Relaxed structures: AlInSe2

In AlInSe2, every Al atom was replaced by Y, Sb or Lu. Each began in the structure of AlInSe2, and the atoms and the lattice relaxed within its symmetry.

AlInSe2 (started in Cm), relaxed in r2SCAN+SOC (our DFT code):
{"group": "R3m", "cell": {"a": 3.743, "c": 23.1}, "sites": [["Al", "3a", 0, 0, 0.0002], ["In", "3a", 0, 0, 0.1653], ["Se", "3a", 0, 0, 0.3958], ["Se", "3a", 0, 0, 0.6074]]}

AlInSe2 (Cm), relaxed in r2SCAN0 (VASP):
{"group": "Cm", "cell": {"a": 6.427, "b": 3.711, "c": 8.149, "beta": 105.25}, "sites": [["Al", "2a", 0.0002, 0, 0.0007], ["In", "2a", 0.1577, 0, 0.4728], ["Se", "2a", 0.1123, 0.5, 0.8371], ["Se", "2a", 0.3983, 0, 0.195]]}

YInSe2 (R3m), relaxed in BEEF-vdW (VASP):
{"group": "R3m", "cell": {"a": 4.167, "c": 23.911}, "sites": [["In", "3a", 0, 0, 0.1696], ["Se", "3a", 0, 0, 0.4002], ["Se", "3a", 0, 0, 0.5987], ["Y", "3a", 0, 0, 0]]}

SbInSe2 (started in Cm), relaxed in PBEsol (our DFT code) (doubtful: it relaxed to a cell whose proportions differ from the given one's by over 8%):
{"group": "R3m", "cell": {"a": 4.053, "c": 22.749}, "sites": [["In", "3a", 0, 0, 0.173], ["Sb", "3a", 0, 0, 0.0005], ["Se", "3a", 0, 0, 0.4048], ["Se", "3a", 0, 0, 0.5902]]}

SbInSe2 (Cm), relaxed in BEEF-vdW (VASP):
{"group": "Cm", "cell": {"a": 7.237, "b": 4.178, "c": 8.395, "beta": 106.71}, "sites": [["In", "2a", 0.3216, 0.5, 0.4645], ["Sb", "2a", 0.4998, 0.5, 0.9996], ["Se", "2a", 0.1019, 0.5, 0.806], ["Se", "2a", 0.4081, 0, 0.2244]]}

SbInSe2 (Cm), relaxed in HSE06 (our DFT code):
{"group": "Cm", "cell": {"a": 7.075, "b": 4.084, "c": 8.357, "beta": 106.4}, "sites": [["In", "2a", 0.3193, 0.5, 0.458], ["Sb", "2a", 0.0001, 0, 0.0001], ["Se", "2a", 0.1034, 0.5, 0.8102], ["Se", "2a", 0.4087, 0, 0.2262]]}

LuInSe2 (Cm), relaxed in BEEF-vdW (VASP):
{"group": "Cm", "cell": {"a": 7.098, "b": 4.099, "c": 8.319, "beta": 106.52}, "sites": [["In", "2a", 0.3313, 0.5, 0.4937], ["Lu", "2a", 0.5, 0.5, 0.9999], ["Se", "2a", 0.1004, 0.5, 0.8012], ["Se", "2a", 0.3999, 0, 0.1996]]}

LuInSe2 (started in Cm), relaxed in r2SCAN+SOC (our DFT code):
{"group": "R3m", "cell": {"a": 4.028, "c": 23.527}, "sites": [["In", "3a", 0, 0, 0.1692], ["Lu", "3a", 0, 0, 0.0001], ["Se", "3a", 0, 0, 0.4002], ["Se", "3a", 0, 0, 0.5991]]}

LuInSe2 (Cm), relaxed in r2SCAN0 (VASP):
{"group": "Cm", "cell": {"a": 7.009, "b": 4.048, "c": 8.218, "beta": 106.52}, "sites": [["In", "2a", 0.1703, 0, 0.5106], ["Lu", "2a", 0.5, 0.5, 0.0001], ["Se", "2a", 0.0989, 0.5, 0.797], ["Se", "2a", 0.3993, 0, 0.1979]]}

SbInSe2 (R3m), held on the lattice of AlInSe2, relaxed in r2SCAN (our DFT code):
{"group": "R3m", "cell": {"a": 3.744, "c": 23.082}, "sites": [["In", "3a", 0, 0, 0.1679], ["Sb", "3a", 0, 0, 0.9999], ["Se", "3a", 0, 0, 0.4137], ["Se", "3a", 0, 0, 0.587]]}

SbInSe2 (started in R3m), held on the lattice of AlInSe2, relaxed in PBEsol (our DFT code):
{"group": "Cm", "cell": {"a": 6.435, "b": 3.713, "c": 7.856, "beta": 105.88}, "sites": [["In", "2a", 0.3323, 0.5, 0.497], ["Sb", "2a", 0.0003, 0, 0.0008], ["Se", "2a", 0.0839, 0.5, 0.7515], ["Se", "2a", 0.4151, 0, 0.2452]]}

SbInSe2 (R3m), held on the lattice of AlInSe2, relaxed in BEEF-vdW (VASP):
{"group": "R3m", "cell": {"a": 3.795, "c": 23.53}, "sites": [["In", "3a", 0, 0, 0.832], ["Sb", "3a", 0, 0, 0.9998], ["Se", "3a", 0, 0, 0.41], ["Se", "3a", 0, 0, 0.5896]]}

SbInSe2 (R3m), held on the lattice of AlInSe2, relaxed in HSE06 (our DFT code):
{"group": "R3m", "cell": {"a": 3.736, "c": 23.113}, "sites": [["In", "3a", 0, 0, 0.168], ["Sb", "3a", 0, 0, 0.0001], ["Se", "3a", 0, 0, 0.4118], ["Se", "3a", 0, 0, 0.5885]]}
